Mg2NiAu3 (R-3m)

This crystal was modelled from Mg2NiCu3 (R-3m) by replacing Cu by Au.

How was it computed?
r2SCAN: meta-GGA DFT (our DFT code), gave the structure
HSE06: hybrid DFT (our DFT code), relaxed for itself
PBEsol: plane-wave DFT (our DFT code), relaxed for itself
PET-OMat-S: machine-learned potential, relaxed for itself

Computing times, on virtual CPUs of a shared AMD EPYC server
Method | k-points | One run
r2SCAN (our DFT code) | 9×9×9 | 57 s on 1 CPU
r2SCAN (VASP) | 9×9×9 | not given
PBEsol (our DFT code) | 9×9×9 | 37 s on 1 CPU
revTPSS (VASP) | 9×9×9 | not given
TM (VASP) | 9×9×9 | not given
HSE06 (our DFT code) | 7×7×7 | 42 s on 6 CPUs
PET-OMat-S | n/a | under 1 s on 1 CPU
One run is the wall time to compute the 6-atom cell from scratch, at fixed geometry with those k-points, plus any analysis of its bands, orbitals and charges, which differs between methods.

A machine-learned potential finds that this structure, once disturbed, distorts and gains at least 21 meV per atom. The properties listed below are for a state with no moment on Ni. HSE06 tends to make a metal's bands too wide and its moments too large, so a GGA is often nearer to measurement. The density of states is a broadened average over interpolated bands, and can be 20% or more from the value at the Fermi level itself.

Where are the atoms?
The crystal is trigonal (R-3m). Its primitive cell in POSCAR format:
Mg2NiAu3
1.0
2.7138 1.5668 4.1029
-2.7138 1.5668 4.1029
0 -3.1336 4.1029
Mg Ni Au
2 1 3
Direct
0.3714 0.3714 0.3714
0.6286 0.6286 0.6286
0 0 0
0 0 0.5
0.5 0 0
0 0.5 0

What does the calculation predict?
Formation energy (eV/atom): r2SCAN gives −0.261, HSE06 gives −0.260, PBEsol gives −0.294, PET-OMat-S gives −0.312
Volume per atom (Å³): r2SCAN gives 17.45, HSE06 gives 17.61, PBEsol gives 17.21, PET-OMat-S gives 17.80
Bulk modulus (GPa): HSE06 gives 109, PBEsol gives 121, PET-OMat-S gives 107
Density of states at E_F (states/eV per atom): r2SCAN gives 0.51, HSE06 gives 0.31, PBEsol gives 0.48
Shear modulus (GPa): PBEsol gives 37, PET-OMat-S gives 37
Debye temperature from elasticity (K): PBEsol gives 235, PET-OMat-S gives 235

It has no band gap in r2SCAN. It has none in HSE06 either.

What is known of its stability?
At 0 K, r2SCAN finds it unstable, with imaginary vibration at the zone centre (down to 39i cm⁻¹).